Relaxed structures: Al5N4As

In Al5N4As, one N atom in 12 (site 1 of 2) was replaced by C, O or Se. All runs used one cell of 30 atoms, in which the atoms and the lattice relaxed.

Al5N4As (Cm), relaxed in r2SCAN:
{"group": "Cm", "cell": {"a": 5.537, "b": 16.825, "c": 3.171, "beta": 124.94}, "sites": [["Al", "2a", 0.1395, 0.5, 0.1389], ["Al", "4b", 0.4713, 0.3782, 0.9714], ["Al", "4b", 0.48, 0.2015, 0.9801], ["As", "2a", 0.2383, 0, 0.2379], ["N", "4b", 0.2391, 0.2072, 0.2393], ["N", "4b", 0.2457, 0.386, 0.2458]]}

Al5N4As (Cm), relaxed in PBEsol:
{"group": "Cm", "cell": {"a": 5.537, "b": 16.909, "c": 3.142, "beta": 124.56}, "sites": [["Al", "2a", 0.1534, 0.5, 0.1536], ["Al", "4b", 0.4706, 0.3773, 0.9705], ["Al", "4b", 0.4791, 0.2017, 0.979], ["As", "2a", 0.2357, 0, 0.2359], ["N", "4b", 0.2379, 0.2076, 0.2379], ["N", "4b", 0.2429, 0.3855, 0.2428]]}

Al5N4As (Cm), relaxed in HSE06:
{"group": "Cm", "cell": {"a": 5.527, "b": 16.819, "c": 3.17, "beta": 125.0}, "sites": [["Al", "2a", 0.1407, 0.5, 0.1399], ["Al", "4b", 0.4712, 0.3778, 0.9713], ["Al", "4b", 0.4796, 0.2014, 0.9799], ["As", "2a", 0.2383, 0, 0.2376], ["N", "4b", 0.2392, 0.2074, 0.2395], ["N", "4b", 0.2454, 0.3861, 0.2456]]}

Al5N4As (started in Cm), relaxed in HISS:
{"group": "Imm2", "cell": {"a": 3.232, "b": 16.604, "c": 4.469}, "sites": [["Al", "2b", 0, 0.5, 0.8827], ["Al", "4d", 0, 0.1208, 0.0274], ["Al", "4d", 0, 0.2992, 0.0198], ["As", "2a", 0, 0, 0.7557], ["N", "4d", 0, 0.2073, 0.7583], ["N", "4d", 0, 0.3876, 0.7504]]}

C substituting for N (site 1 of 2) in Al5N4As (Cm), 1 in 12, relaxed in r2SCAN:
30
Lattice="3.176 0.003 4.6159 -6.3502 0.0035 4.6147 1.5884 -8.3518 2.3021" pbc="T T T"
Al -1.578 -0.002 2.864
As 1.612 -8.347 3.393
N -1.584 -4.882 3.412
N 1.588 -4.918 3.419
N -1.609 -1.863 3.448
C 1.591 -1.844 3.44
Al -3.173 -4.994 4.519
Al 0.009 -4.983 4.522
Al -3.171 -2.045 4.497
Al 0 -2.042 4.49
Al 3.182 -8.328 5.186
N 0.009 -6.473 5.745
N -3.16 -3.482 5.708
N -0.018 -3.475 5.744
N 3.182 -3.5 5.726
N -3.18 -6.47 5.756
N 3.174 -6.467 5.756
Al -4.772 -6.306 6.795
Al -1.581 -6.296 6.781
Al 1.592 -6.303 6.796
Al -4.763 -3.348 6.843
Al -1.595 -3.347 6.841
Al 1.597 -3.34 6.824
Al -1.604 0 7.537
As -1.569 -8.332 8.001
As 1.551 -8.341 8.044
N -1.59 -4.887 8.031
N -1.566 -1.87 8.078
Al -3.184 -4.992 9.139
Al -3.176 -2.055 9.115

C substituting for N (site 1 of 2) in Al5N4As (Cm), 1 in 12, relaxed in PBEsol:
30
Lattice="3.1631 0.0039 4.6125 -6.324 0.0043 4.6109 1.5819 -8.3906 2.2988" pbc="T T T"
Al -1.575 0 2.902
As 1.609 -8.388 3.379
N -1.578 -4.898 3.405
N 1.582 -4.932 3.413
N -1.602 -1.879 3.434
C 1.585 -1.853 3.425
Al -3.158 -5.016 4.51
Al 0.008 -5.001 4.512
Al -3.157 -2.066 4.491
Al -0.002 -2.062 4.482
Al 3.171 -8.36 5.222
N -3.166 -6.49 5.745
N 0.008 -6.493 5.727
N 3.162 -6.489 5.743
N -3.147 -3.505 5.702
N -0.018 -3.494 5.736
N 3.17 -3.524 5.719
Al -4.752 -6.324 6.787
Al -1.572 -6.313 6.77
Al 1.583 -6.321 6.786
Al -4.742 -3.366 6.831
Al -1.589 -3.363 6.833
Al 1.59 -3.356 6.812
Al -1.598 0.002 7.59
As -1.554 -8.371 7.984
As 1.532 -8.38 8.027
N -1.582 -4.904 8.022
N -1.559 -1.887 8.065
Al -3.17 -5.013 9.125
Al -3.161 -2.077 9.106

C substituting for N (site 1 of 2) in Al5N4As (Cm), 1 in 12, relaxed in HSE06:
30
Lattice="3.1657 0.0034 4.6099 -6.3296 0.0038 4.6087 1.5833 -8.3523 2.2984" pbc="T T T"
Al -1.573 -0.002 2.878
As 1.609 -8.348 3.386
N -1.579 -4.879 3.405
N 1.583 -4.915 3.413
N -1.605 -1.866 3.44
C 1.586 -1.845 3.432
Al -3.162 -4.995 4.51
Al 0.008 -4.983 4.512
Al -3.161 -2.051 4.49
Al -0.002 -2.049 4.481
Al 3.172 -8.325 5.199
N -3.17 -6.467 5.747
N 0.008 -6.47 5.732
N 3.164 -6.463 5.746
N -3.15 -3.486 5.698
N -0.019 -3.477 5.735
N 3.172 -3.504 5.717
Al -4.756 -6.3 6.784
Al -1.575 -6.289 6.769
Al 1.586 -6.296 6.784
Al -4.747 -3.348 6.83
Al -1.591 -3.346 6.83
Al 1.591 -3.339 6.811
Al -1.598 0 7.55
As -1.562 -8.332 7.988
As 1.542 -8.342 8.029
N -1.584 -4.885 8.018
N -1.56 -1.873 8.065
Al -3.174 -4.992 9.123
Al -3.164 -2.062 9.102

C substituting for N (site 1 of 2) in Al5N4As (Cm), 1 in 12, relaxed in HISS:
30
Lattice="3.1586 0.0031 4.5947 -6.3153 0.0036 4.5935 1.5798 -8.3002 2.2913" pbc="T T T"
Al -1.568 -0.003 2.854
As 1.602 -8.295 3.38
N -1.576 -4.852 3.396
N 1.579 -4.889 3.402
N -1.601 -1.85 3.434
C 1.582 -1.832 3.426
Al -3.155 -4.965 4.496
Al 0.009 -4.955 4.499
Al -3.154 -2.034 4.476
Al 0 -2.033 4.468
Al 3.163 -8.275 5.166
N -3.163 -6.433 5.731
N 0.009 -6.435 5.719
N 3.157 -6.427 5.731
N -3.143 -3.462 5.679
N -0.018 -3.454 5.717
N 3.165 -3.479 5.698
Al -1.572 -6.255 6.748
Al -4.745 -6.265 6.762
Al 1.583 -6.261 6.764
Al -4.737 -3.324 6.81
Al -1.587 -3.323 6.808
Al 1.588 -3.316 6.791
Al -1.594 0 7.502
As -1.561 -8.28 7.967
As 1.544 -8.289 8.008
N -1.581 -4.856 7.992
N -1.556 -1.856 8.041
Al -3.167 -4.962 9.094
Al -3.158 -2.044 9.072

O substituting for N (site 1 of 2) in Al5N4As (Cm), 1 in 12, relaxed in r2SCAN:
30
Lattice="3.1259 -0.011 4.545 -6.2472 0.0247 4.542 1.5956 -8.6422 2.2709" pbc="T T T"
As -0.15 -0.029 0.639
Al -1.263 -0.005 2.941
N 1.581 -5.105 3.343
N -1.523 -5.025 3.381
O 1.579 -2.346 3.449
N -1.508 -1.97 3.411
Al -3.112 -2.089 4.412
Al 0.039 -5.151 4.492
Al -3.095 -5.117 4.45
Al 0.046 -2.055 4.466
Al 2.968 -8.336 5.227
N -3.094 -6.599 5.626
N -3.107 -3.561 5.619
N 0.055 -3.571 5.628
N 3.149 -3.567 5.631
N 0.047 -6.655 5.684
N 3.113 -6.489 5.653
As -3.277 -0.008 5.664
Al -4.662 -6.449 6.623
Al -1.541 -6.548 6.687
Al -4.669 -3.583 6.697
Al -1.519 -3.512 6.709
Al 1.581 -6.522 6.762
Al 1.596 -3.485 6.765
Al -1.645 0.003 7.548
N -1.535 -5.061 7.879
N -1.546 -2.039 7.891
As 1.643 -8.638 8.072
Al -3.087 -2.183 8.909
Al -3.108 -5.086 8.975

O substituting for N (site 1 of 2) in Al5N4As (Cm), 1 in 12, relaxed in PBEsol:
30
Lattice="3.1242 -0.0076 4.5479 -6.2443 0.0245 4.5452 1.5913 -8.6388 2.2681" pbc="T T T"
As -0.124 -0.029 0.705
Al -1.302 0.004 2.985
N 1.576 -5.095 3.34
N -1.525 -5.018 3.377
O 1.573 -2.313 3.429
N -1.511 -1.967 3.402
Al -3.097 -5.116 4.448
Al -3.113 -2.089 4.41
Al 0.036 -5.148 4.486
Al 0.04 -2.059 4.465
Al 2.974 -8.371 5.261
N -3.094 -6.603 5.62
N 3.111 -6.501 5.648
N -3.107 -3.561 5.617
N 0.052 -3.571 5.624
N 3.14 -3.566 5.624
N 0.044 -6.652 5.676
As -3.259 -0.008 5.668
Al -4.662 -6.453 6.628
Al -1.543 -6.541 6.689
Al -4.671 -3.579 6.691
Al -1.523 -3.507 6.707
Al 1.581 -6.508 6.758
Al 1.591 -3.478 6.76
Al -1.629 0.009 7.568
N -1.536 -5.053 7.879
N -1.547 -2.026 7.886
As 1.639 -8.63 8.05
Al -3.09 -2.169 8.911
Al -3.108 -5.086 8.975

O substituting for N (site 1 of 2) in Al5N4As (Cm), 1 in 12, relaxed in HSE06:
30
Lattice="3.1181 -0.0099 4.5452 -6.2282 0.025 4.5398 1.5908 -8.6399 2.2694" pbc="T T T"
As -0.16 -0.03 0.635
Al -1.259 -0.003 2.961
N 1.578 -5.102 3.341
N -1.517 -5.018 3.38
O 1.573 -2.348 3.445
N -1.502 -1.97 3.409
Al -3.086 -5.115 4.447
Al -3.103 -2.093 4.407
Al 0.041 -5.15 4.49
Al 0.048 -2.063 4.465
Al 2.961 -8.337 5.249
N -3.083 -6.596 5.619
N -3.097 -3.561 5.615
N 0.057 -3.573 5.626
N 3.141 -3.566 5.627
N 0.049 -6.651 5.681
N 3.106 -6.483 5.652
As -3.272 -0.007 5.659
Al -4.646 -6.443 6.62
Al -1.535 -6.54 6.683
Al -4.655 -3.582 6.693
Al -1.514 -3.512 6.705
Al 1.578 -6.508 6.761
Al 1.594 -3.481 6.762
Al -1.637 0.005 7.554
N -1.529 -5.057 7.875
N -1.539 -2.038 7.885
As 1.645 -8.634 8.065
Al -3.077 -2.186 8.902
Al -3.096 -5.084 8.971

O substituting for N (site 1 of 2) in Al5N4As (Cm), 1 in 12, relaxed in HISS:
30
Lattice="3.108 -0.0106 4.5303 -6.2071 0.0254 4.5243 1.5869 -8.5998 2.2626" pbc="T T T"
As -0.176 -0.031 0.618
Al -1.242 -0.004 2.941
N 1.575 -5.082 3.33
N -1.511 -4.998 3.37
O 1.572 -2.347 3.443
N -1.496 -1.961 3.403
Al -3.074 -5.093 4.432
Al -3.091 -2.081 4.394
Al 0.044 -5.127 4.477
Al 0.049 -2.05 4.451
Al 2.952 -8.288 5.221
N -3.073 -6.567 5.604
N 3.098 -6.448 5.638
N 0.058 -3.554 5.609
N -3.086 -3.545 5.596
N 3.134 -3.549 5.611
As -3.27 -0.007 5.641
N 0.051 -6.62 5.667
Al -4.63 -6.414 6.598
Al -1.529 -6.512 6.66
Al 1.575 -6.481 6.74
Al -4.638 -3.565 6.672
Al -1.507 -3.494 6.683
Al 1.592 -3.464 6.742
Al -1.634 0.005 7.514
N -1.523 -5.035 7.848
N -1.533 -2.028 7.862
As 1.64 -8.593 8.043
Al -3.085 -5.06 8.942
Al -3.064 -2.176 8.875

Se substituting for N (site 1 of 2) in Al5N4As (Cm), 1 in 12, relaxed in r2SCAN:
30
Lattice="3.1984 0.0064 4.5816 -6.3953 -0.0291 4.5807 1.5682 -8.778 2.3008" pbc="T T T"
N -1.606 -5.186 3.366
N 1.592 -5.217 3.404
N -1.662 -2.121 3.404
Se 1.604 -1.906 3.352
As 1.581 -8.724 3.594
Al -3.233 -2.277 4.392
Al -3.201 -5.279 4.46
Al -0.022 -5.229 4.493
Al -0.311 -2.148 4.679
As -3.151 -0.025 5.212
Al -0.135 -8.767 5.319
N -3.195 -3.722 5.632
N -3.226 -6.671 5.714
N -0.01 -6.699 5.686
N 3.203 -6.637 5.735
N -0.057 -3.679 5.723
N 3.198 -3.695 5.699
Al -1.614 -6.564 6.671
Al 1.569 -6.647 6.729
Al -4.778 -3.912 6.66
Al -4.788 -6.751 6.791
Al -1.657 -3.628 6.834
Al 1.582 -3.603 6.802
As 1.41 -8.751 8.04
N -1.628 -5.19 7.975
N -1.611 -2.148 8.008
Al -3.219 -5.23 9.071
Al -2.923 -2.128 9.318
Al -2.834 -8.349 9.559
Al -0.163 -8.721 9.951

Se substituting for N (site 1 of 2) in Al5N4As (Cm), 1 in 12, relaxed in PBEsol:
30
Lattice="3.1897 0.009 4.5803 -6.3842 -0.0282 4.5839 1.5625 -8.7838 2.2964" pbc="T T T"
Se 1.595 -1.901 3.328
N -1.607 -5.185 3.363
N 1.583 -5.216 3.404
N -1.663 -2.109 3.393
As 1.562 -8.725 3.57
Al -3.229 -2.277 4.396
Al -3.198 -5.291 4.456
Al -0.029 -5.231 4.491
Al -0.313 -2.148 4.677
Al -0.128 -8.78 5.34
As -3.113 -0.028 5.264
N -3.191 -3.732 5.627
N -3.225 -6.697 5.708
N -0.017 -6.711 5.677
N 3.194 -6.629 5.731
N -0.061 -3.685 5.721
N 3.18 -3.694 5.691
Al -1.616 -6.572 6.675
Al 1.561 -6.644 6.724
Al -4.774 -3.918 6.655
Al -4.781 -6.742 6.796
Al -1.659 -3.625 6.83
Al 1.573 -3.599 6.797
As 1.419 -8.752 8.026
N -1.631 -5.185 7.974
N -1.612 -2.125 7.994
Al -3.219 -5.225 9.067
Al -2.922 -2.124 9.32
Al -2.856 -8.349 9.573
Al -0.157 -8.749 9.964

Se substituting for N (site 1 of 2) in Al5N4As (Cm), 1 in 12, relaxed in HSE06:
30
Lattice="3.1812 0.0111 4.5934 -6.3568 -0.03 4.5897 1.5548 -8.7815 2.3014" pbc="T T T"
Se 1.593 -1.906 3.348
N -1.601 -5.188 3.366
N 1.581 -5.213 3.412
N -1.656 -2.125 3.401
As 1.577 -8.724 3.601
Al -3.215 -2.291 4.397
Al -3.183 -5.283 4.47
Al -0.026 -5.23 4.498
Al -0.314 -2.159 4.678
As -3.137 -0.029 5.216
Al -0.146 -8.771 5.327
N -3.174 -3.726 5.642
N -3.204 -6.665 5.73
N -0.015 -6.701 5.689
N 3.186 -6.627 5.748
N -0.06 -3.683 5.73
N 3.178 -3.693 5.71
Al -1.604 -6.556 6.687
Al 1.558 -6.637 6.734
Al -4.749 -3.916 6.672
Al -4.758 -6.74 6.812
Al 1.57 -3.601 6.812
Al -1.648 -3.628 6.851
As 1.375 -8.753 8.03
N -1.616 -5.189 7.992
N -1.6 -2.156 8.026
Al -3.198 -5.226 9.091
Al -2.904 -2.13 9.338
Al -2.795 -8.345 9.605
Al -0.164 -8.716 9.996

Se substituting for N (site 1 of 2) in Al5N4As (Cm), 1 in 12, relaxed in HISS:
30
Lattice="3.1707 0.0102 4.5776 -6.3319 -0.0301 4.5711 1.5503 -8.7445 2.2947" pbc="T T T"
Se 1.588 -1.901 3.342
N -1.593 -5.167 3.354
N 1.578 -5.192 3.397
N -1.647 -2.117 3.394
As 1.576 -8.69 3.59
Al -3.202 -2.281 4.379
Al -3.169 -5.259 4.454
Al -0.022 -5.209 4.482
Al -0.31 -2.149 4.664
As -3.132 -0.029 5.185
Al -0.145 -8.732 5.299
N -3.16 -3.707 5.621
N -0.011 -6.672 5.671
N -3.188 -6.626 5.714
N 3.175 -6.604 5.728
N -0.057 -3.665 5.709
N 3.17 -3.678 5.69
Al -4.729 -3.899 6.646
Al 1.555 -6.611 6.712
Al -1.594 -6.529 6.662
Al -4.74 -6.717 6.783
Al -1.64 -3.614 6.827
Al 1.569 -3.585 6.789
As 1.364 -8.717 8.009
N -1.606 -5.171 7.963
N -1.592 -2.16 8.003
Al -3.183 -5.208 9.056
Al -2.893 -2.123 9.3
Al -2.774 -8.314 9.568
Al -0.169 -8.668 9.96
